Relaxed structures: Cd2Zn2SeTe3

Films of Cd2Zn2SeTe3 with (11-20) faces were cut to different thicknesses. Each has the bulk's composition, and bare surfaces. Indices refer to the conventional cell of the ordered crystal (R3m). The in-plane lattice was held at the bulk's, and all atoms relaxed.

Cd2Zn2SeTe3 (R3m), relaxed in PBE:
{"group": "R3m", "cell": {"a": 4.447, "c": 43.723}, "sites": [["Cd", "3a", 0, 0, 0.2482], ["Cd", "3a", 0, 0, 0.5007], ["Se", "3a", 0, 0, 0.1871], ["Te", "3a", 0, 0, 0.4352], ["Te", "3a", 0, 0, 0.6877], ["Te", "3a", 0, 0, 0.9406], ["Zn", "3a", 0, 0, 0.0016], ["Zn", "3a", 0, 0, 0.749]]}

The (11-20) surface of Cd2Zn2SeTe3 (R3m), 4.4 Å film, relaxed in PBE:
16
Lattice="14.7987 0 0 -1.3362 7.5852 0 0 0 15.2234" pbc="T T F"
Te 11.657 3.52 6.097
Te 0.737 1.567 6.345
Te 3.356 7.324 6.334
Se 7.548 5.494 6.355
Zn 14.038 3.557 7.205
Zn 3.186 1.672 7.292
Cd 10.028 5.495 7.255
Cd 5.998 7.401 7.307
Cd 6.666 3.609 7.916
Zn 2.518 5.464 7.931
Cd 10.696 1.703 7.969
Zn 13.37 7.35 8.018
Se 8.216 1.701 8.868
Te 4.024 3.531 8.89
Te 0.069 5.359 8.879
Te 10.989 7.313 9.126

The (11-20) surface of Cd2Zn2SeTe3 (R3m), 6.7 Å film, relaxed in PBE:
24
Lattice="14.7987 0 0 -1.3362 7.5852 0 0 0 17.4467" pbc="T T F"
Te 11.577 3.28 6.169
Te 0.685 1.438 6.393
Se 7.402 5.261 6.385
Te 3.267 7.144 6.396
Cd 9.966 5.449 6.845
Zn 14.041 3.544 7
Cd 5.996 7.389 6.994
Zn 3.201 1.666 7.05
Zn 0.148 0.225 8.723
Se 8.204 1.635 8.723
Cd 10.886 2.175 8.723
Te 4.036 3.521 8.723
Cd 6.892 4.034 8.723
Te 0.056 5.374 8.723
Zn 2.724 5.92 8.723
Te 10.966 7.279 8.723
Zn 3.201 1.666 10.396
Zn 14.041 3.544 10.447
Cd 5.996 7.389 10.453
Cd 9.966 5.449 10.601
Te 0.685 1.438 11.054
Se 7.402 5.261 11.062
Te 3.267 7.144 11.05
Te 11.577 3.28 11.278

The (11-20) surface of Cd2Zn2SeTe3 (R3m), 8.9 Å film, relaxed in PBE:
32
Lattice="14.7987 0 0 -1.3362 7.5852 0 0 0 19.6701" pbc="T T F"
Te 11.605 3.328 6.034
Te 0.687 1.435 6.389
Se 7.402 5.267 6.365
Te 3.265 7.135 6.375
Cd 9.957 5.394 6.935
Zn 14.014 3.508 7.057
Cd 5.957 7.324 7.142
Zn 3.183 1.608 7.159
Cd 10.812 2.055 8.431
Zn 0.094 0.124 8.615
Cd 6.845 3.927 8.579
Zn 2.679 5.808 8.592
Se 8.172 1.575 8.814
Te 4.005 3.446 8.833
Te 0.033 5.314 8.786
Te 10.923 7.225 8.806
Te 3.337 7.238 10.837
Te 0.701 1.521 10.884
Te 11.591 3.432 10.864
Se 7.504 5.368 10.856
Cd 7.513 0.135 11.091
Zn 3.348 2.015 11.078
Zn -0.574 3.917 11.055
Cd 10.144 5.848 11.239
Cd 6.625 3.531 12.528
Zn 2.514 5.401 12.511
Zn 13.346 7.301 12.613
Cd 10.625 1.601 12.735
Se 8.07 1.475 13.305
Te 3.934 3.343 13.295
Te 0.019 5.227 13.281
Te 10.937 7.121 13.636

The (11-20) surface of Cd2Zn2SeTe3 (R3m), 11.1 Å film, relaxed in PBE:
40
Lattice="14.7987 0 0 -1.3362 7.5852 0 0 0 21.8935" pbc="T T F"
Te 11.601 3.266 6.045
Te 0.68 1.41 6.412
Se 7.36 5.205 6.393
Te 3.241 7.093 6.429
Cd 9.931 5.346 6.834
Zn 14.012 3.493 7.046
Zn 3.176 1.592 7.146
Cd 5.946 7.295 7.114
Cd 10.822 2.053 8.494
Te 10.932 7.21 8.648
Zn 0.106 0.119 8.667
Cd 6.832 3.932 8.672
Zn 2.678 5.807 8.689
Se 8.17 1.573 8.756
Te 3.999 3.44 8.798
Te 0.029 5.305 8.77
Cd 7.508 0.134 10.947
Te 0.691 1.481 10.947
Zn 3.338 1.969 10.947
Te 11.556 3.368 10.947
Zn -0.612 3.863 10.947
Se 7.437 5.318 10.947
Cd 10.081 5.795 10.947
Te 3.319 7.187 10.947
Se 8.17 1.573 13.138
Te 3.999 3.44 13.095
Te 0.029 5.305 13.123
Zn 0.106 0.119 13.226
Cd 6.832 3.932 13.222
Zn 2.678 5.807 13.205
Te 10.932 7.21 13.245
Cd 10.822 2.053 13.4
Zn 3.176 1.592 14.747
Zn 14.012 3.493 14.847
Cd 5.946 7.295 14.779
Cd 9.931 5.346 15.059
Te 0.68 1.41 15.481
Se 7.36 5.205 15.501
Te 3.241 7.093 15.464
Te 11.601 3.266 15.848
